Relaxed structures: In2Al3P2Sb3

One point defect at a time was put into In2Al3P2Sb3: In vacancy (next to 4 P); O interstitial. The perfect cell has 30 atoms. Its lattice was held, and the atoms relaxed.

In2Al3P2Sb3 (Cm), relaxed in r2SCAN (VASP):
{"group": "Cm", "cell": {"a": 7.416, "b": 4.282, "c": 17.712, "beta": 98.02}, "sites": [["Al", "2a", 0.0967, 0.5, 0.7892], ["Al", "2a", 0.1943, 0, 0.5833], ["Al", "2a", 0.4066, 0, 0.22], ["In", "2a", 0.0005, 0, 0.0023], ["In", "2a", 0.301, 0.5, 0.4027], ["P", "2a", 0.1497, 0, 0.4489], ["P", "2a", 0.2519, 0.5, 0.2557], ["Sb", "2a", 0.0455, 0.5, 0.6371], ["Sb", "2a", 0.356, 0, 0.0687], ["Sb", "2a", 0.4477, 0.5, 0.8421]]}

In2Al3P2Sb3 (Cm), relaxed in PBEsol (VASP):
{"group": "Cm", "cell": {"a": 7.394, "b": 4.269, "c": 17.654, "beta": 98.03}, "sites": [["Al", "2a", 0.0926, 0.5, 0.7776], ["Al", "2a", 0.306, 0.5, 0.4174], ["Al", "2a", 0.4033, 0, 0.2113], ["In", "2a", 0.1994, 0, 0.5977], ["In", "2a", 0.4995, 0.5, 0.9981], ["P", "2a", 0.2481, 0, 0.7444], ["P", "2a", 0.3508, 0.5, 0.552], ["Sb", "2a", 0.052, 0, 0.1578], ["Sb", "2a", 0.1435, 0.5, 0.9302], ["Sb", "2a", 0.4547, 0, 0.3634]]}

A neutral In vacancy (next to 4 P) in In2Al3P2Sb3 (Cm), 30-atom cell, spin-polarized, relaxed in r2SCAN (VASP):
29
Lattice="6.4226 -3.7081 0 6.4226 3.7081 0 -2.1409 1.236 17.5388" pbc="T T T"
Sb 0.024 -0.014 2.791
Sb 4.31 -0.017 2.774
Sb 8.593 -0.016 2.774
Al 2.169 -1.252 3.734
Al 6.453 -1.244 3.739
Al 4.304 2.45 3.739
Sb 2.141 -1.236 6.405
Sb 6.466 -1.233 6.404
Sb 4.301 2.433 6.404
Al 4.323 -2.496 7.348
Al 2.151 1.224 7.471
Al 6.438 1.233 7.471
P 4.088 -2.36 9.654
P 2.028 1.155 9.779
P 6.436 1.374 9.779
In 8.458 -0.07 10.389
In 4.29 0.126 10.389
P 4.288 0.001 13.01
P 8.565 -0.006 13.01
P -0.002 0.001 13.055
Al 6.425 -1.265 13.549
Al 2.118 -1.223 13.529
Al 4.308 2.484 13.549
Sb 6.432 -1.252 16.272
Sb 2.158 -1.246 16.255
Sb 4.3 2.472 16.272
In -2.128 1.229 17.517
In 2.15 1.22 17.499
In 6.441 1.236 17.499

A neutral In vacancy (next to 4 P) in In2Al3P2Sb3 (Cm), 30-atom cell, spin-polarized, relaxed in PBEsol (VASP) (doubtful):
29
Lattice="6.4031 -3.6968 0 6.4031 3.6968 0 -2.1344 1.2323 17.4809" pbc="T T T"
Sb -0.004 0.002 2.776
Sb 4.273 0 2.753
Sb 8.539 -0.004 2.753
Al 2.14 -1.236 3.727
Al 6.406 -1.223 3.741
Al 4.262 2.458 3.741
Sb 2.111 -1.219 6.396
Sb 6.397 -1.219 6.412
Sb 4.254 2.464 6.412
Al 4.263 -2.461 7.446
Al 2.11 1.232 7.48
Al 6.391 1.254 7.48
P 4.324 -2.496 9.763
P 2.02 1.16 9.801
P 6.408 1.368 9.801
In 4.278 0.019 10.32
In 8.525 -0.017 10.32
P 0.018 -0.01 12.895
P 4.283 -0.007 12.952
P 8.551 -0.009 12.952
Al 6.417 -1.277 13.448
Al 2.12 -1.224 13.444
Al 4.314 2.474 13.448
Sb 6.405 -1.251 16.184
Sb 2.138 -1.235 16.177
Sb 4.286 2.472 16.184
In -2.129 1.229 17.447
In 2.145 1.227 17.423
In 6.413 1.226 17.423

A neutral O interstitial in In2Al3P2Sb3 (Cm), 30-atom cell, relaxed in r2SCAN (VASP):
31
Lattice="6.4226 -3.7081 0 6.4226 3.7081 0 -2.1409 1.236 17.5388" pbc="T T T"
In 6.424 -3.549 0.043
Sb 4.276 -0.014 2.738
Sb 8.564 -0.003 2.748
Sb -0.002 0.016 2.823
Al 6.422 -1.218 3.704
Al 4.271 2.447 3.672
Al 8.569 2.459 3.692
Sb 4.282 2.378 6.331
Sb 6.426 -1.294 6.366
Sb 8.564 2.403 6.358
Al 10.706 1.134 7.249
Al 2.14 1.164 7.301
Al 6.424 1.17 7.309
P 10.706 1.067 9.595
P 2.147 1.126 9.66
P 6.418 1.129 9.667
In 4.282 -0.188 10.364
In 8.563 -0.111 10.465
In 6.425 3.6 10.469
P 4.282 -0.458 12.907
P 8.516 -0.037 13.044
P 6.471 3.673 13.047
O 4.282 1.064 13.39
Al 6.489 -1.394 13.665
Al 8.498 2.312 13.663
Al 4.282 2.734 13.802
Sb 2.171 -1.126 16.306
Sb 6.392 -1.12 16.308
Sb 4.281 2.648 16.436
In 2.112 1.352 17.467
In 6.449 1.358 17.475

A neutral O interstitial in In2Al3P2Sb3 (Cm), 30-atom cell, relaxed in PBEsol (VASP):
31
Lattice="6.4031 -3.6968 0 6.4031 3.6968 0 -2.1344 1.2323 17.4809" pbc="T T T"
In 6.402 -3.523 0.073
Sb 4.262 -0.004 2.715
Sb 8.538 0.008 2.727
Sb -0.002 0.03 2.832
Al 2.145 -1.239 3.689
Al 6.401 -1.195 3.703
Al 4.253 2.446 3.667
Sb 4.269 2.376 6.317
Sb 8.541 2.4 6.344
Sb 6.405 -1.281 6.354
Al 10.675 1.137 7.244
Al 2.134 1.165 7.288
Al 6.405 1.174 7.299
P 2.141 1.125 9.643
P 10.675 1.069 9.59
P 6.4 1.129 9.652
In 4.27 -0.175 10.309
In 8.535 -0.11 10.406
In 6.411 3.59 10.412
P 4.27 -0.488 12.85
P 8.487 -0.072 12.984
P 6.456 3.627 12.989
O 4.27 1.013 13.427
Al 6.47 -1.423 13.586
Al 8.473 2.271 13.584
Al 4.27 2.715 13.736
Sb 2.174 -1.107 16.232
Sb 6.359 -1.099 16.233
Sb 4.266 2.672 16.376
In 2.099 1.357 17.404
In 6.431 1.362 17.415
